Relaxed structures: CaAuP

In CaAuP, one P atom in 8 was replaced by Si or Sb. All runs used one cell of 24 atoms, in which the atoms and the lattice relaxed.

CaAuP (P63/mmc), relaxed in r2SCAN-L (VASP):
{"group": "P6_3/mmc", "cell": {"a": 4.294, "c": 7.852}, "sites": [["Au", "2c", "1/3", "2/3", 0.25], ["Ca", "2a", 0, 0, 0], ["P", "2d", "1/3", "2/3", 0.75]]}

Si substituting for P in CaAuP (P63/mmc), 1 in 8, relaxed in r2SCAN (VASP):
{"group": "P-6m2", "cell": {"a": 8.485, "c": 8.076}, "sites": [["Au", "1a", 0, 0, 0], ["Au", "1f", "2/3", "1/3", 0.5], ["Au", "3j", 0.0006, 0.5003, 0], ["Au", "3k", 0.1639, 0.3279, 0.5], ["Ca", "2h", "1/3", "2/3", 0.2537], ["Ca", "6n", 0.3333, 0.1666, 0.2516], ["P", "1e", "2/3", "1/3", 0], ["P", "3j", 0.1673, 0.3345, 0], ["P", "3k", 0.002, 0.501, 0.5], ["Si", "1b", 0, 0, 0.5]]}

Si substituting for P in CaAuP (P63/mmc), 1 in 8, relaxed in PBEsol (VASP):
{"group": "P-6m2", "cell": {"a": 8.429, "c": 7.963}, "sites": [["Au", "1b", 0, 0, 0.5], ["Au", "1e", "2/3", "1/3", 0], ["Au", "3j", 0.1647, 0.3294, 0], ["Au", "3k", 0.0006, 0.5003, 0.5], ["Ca", "2h", "1/3", "2/3", 0.2467], ["Ca", "6n", 0.3334, 0.1667, 0.2487], ["P", "1f", "2/3", "1/3", 0.5], ["P", "3j", 0.0016, 0.5008, 0], ["P", "3k", 0.1672, 0.3344, 0.5], ["Si", "1a", 0, 0, 0]]}

Si substituting for P in CaAuP (P63/mmc), 1 in 8, relaxed in r2SCAN-L (VASP):
{"group": "P-6m2", "cell": {"a": 8.544, "c": 7.976}, "sites": [["Au", "1b", 0, 0, 0.5], ["Au", "1e", "2/3", "1/3", 0], ["Au", "3j", 0.1669, 0.3339, 0], ["Au", "3k", 0.5033, 0.0066, 0.5], ["Ca", "2h", "1/3", "2/3", 0.2544], ["Ca", "6n", 0.3335, 0.1667, 0.2517], ["P", "1a", 0, 0, 0], ["P", "3j", 0.0014, 0.5007, 0], ["P", "3k", 0.1678, 0.3357, 0.5], ["Si", "1f", "2/3", "1/3", 0.5]]}

Sb substituting for P in CaAuP (P63/mmc), 1 in 8, relaxed in r2SCAN (VASP):
{"group": "P-6m2", "cell": {"a": 8.627, "c": 8.001}, "sites": [["Au", "1a", 0, 0, 0], ["Au", "1f", "2/3", "1/3", 0.5], ["Au", "3j", 0.0229, 0.5115, 0], ["Au", "3k", 0.1675, 0.335, 0.5], ["Ca", "2h", "1/3", "2/3", 0.2556], ["Ca", "6n", 0.3267, 0.1634, 0.2547], ["P", "1b", 0, 0, 0.5], ["P", "3j", 0.165, 0.33, 0], ["P", "3k", 0.5002, 0.0005, 0.5], ["Sb", "1e", "2/3", "1/3", 0]]}

Sb substituting for P in CaAuP (P63/mmc), 1 in 8, relaxed in PBEsol (VASP):
{"group": "P-6m2", "cell": {"a": 8.561, "c": 7.893}, "sites": [["Au", "1a", 0, 0, 0], ["Au", "1f", "2/3", "1/3", 0.5], ["Au", "3j", 0.0229, 0.5114, 0], ["Au", "3k", 0.1674, 0.3347, 0.5], ["Ca", "2h", "1/3", "2/3", 0.2558], ["Ca", "6n", 0.3268, 0.1634, 0.2547], ["P", "1b", 0, 0, 0.5], ["P", "3j", 0.1648, 0.3296, 0], ["P", "3k", 0.5003, 0.0006, 0.5], ["Sb", "1e", "2/3", "1/3", 0]]}

Sb substituting for P in CaAuP (P63/mmc), 1 in 8, relaxed in r2SCAN-L (VASP):
{"group": "P-6m2", "cell": {"a": 8.688, "c": 7.906}, "sites": [["Au", "1a", 0, 0, 0], ["Au", "1d", "1/3", "2/3", 0.5], ["Au", "3j", 0.5115, 0.0229, 0], ["Au", "3k", 0.335, 0.1675, 0.5], ["Ca", "2i", "2/3", "1/3", 0.2559], ["Ca", "6n", 0.1632, 0.3265, 0.2546], ["P", "1b", 0, 0, 0.5], ["P", "3j", 0.3295, 0.1648, 0], ["P", "3k", 0.0004, 0.5002, 0.5], ["Sb", "1c", "1/3", "2/3", 0]]}
